Hexagonal Zr3IrCoNiAl3 from first principles

Zr3IrCoNiAl3 was built from Zr3IrCoNiAl3 (P-6) by rearranging the Co and Ir atoms into a pattern of space group P-62m.

How was it computed?
Structure relaxed by r2SCAN in the program VASP. Also run on that structure: the hybrid HSE06 (VASP). Relaxed separately: PBEsol (VASP) and the machine-learned potential SevenNet-0.

Computing times, on virtual CPUs of a shared AMD EPYC server
Method | k-points | One run
r2SCAN (VASP) | 4×5×5 | not given
r2SCAN (GPAW) | 4×5×5 | 23 min on 8 CPUs
PBEsol (VASP) | 4×5×5 | not given
r2SCAN+rVV10 (VASP) | 4×5×5 | not given
mBEEF (VASP) | 4×5×5 | not given
HSE06 (VASP) | 6×6×6 | not given
SevenNet-0 | n/a | under 1 s on 1 CPU
One run is the wall time to compute the 18-atom cell from scratch, at fixed geometry with those k-points, plus any analysis of its bands, orbitals and charges, which differs between methods. HSE06 (VASP) takes its exact exchange from every second k-point along each axis.

The properties listed below are for a state with no moment on Co or Ni. HSE06 tends to make a metal's bands too wide and its moments too large, so a GGA is often nearer to measurement. The density of states is a broadened average over interpolated bands, and can be 20% or more from the value at the Fermi level itself.

Where are the atoms?
{"space_group": "P-62m (No. 189)", "abc_angstrom": [7.03, 7.03, 6.827], "angles": [90, 90, 120], "sites": [["Al", "3g", 0, 0.2512, 0.5], ["Al", "3f", 0, 0.2444, 0], ["Co", "2d", 0.3333, 0.6667, 0.5], ["Ir", "2c", 0.3333, 0.6667, 0], ["Ni", "2e", 0, 0, 0.2548], ["Zr", "6i", 0, 0.5911, 0.2559]]}

What is known of its stability?
At 0 K, SevenNet-0 finds it unstable, with imaginary vibration at the zone centre (down to 51i cm⁻¹).

What does the calculation predict?
Method | Formation energy (eV/atom) | Volume per atom (Å³) | Bulk modulus (GPa) | Density of states within 0.4 eV of E_F (states/eV per atom)
r2SCAN | −0.763 | 16.23 | n/a | 0.48
HSE06 | n/a | n/a | n/a | 0.32
PBEsol | −0.740 | 15.97 | n/a | 0.53
SevenNet-0 | −0.725 | 16.69 | 133 | n/a

It has no band gap in r2SCAN. It has none in HSE06 either.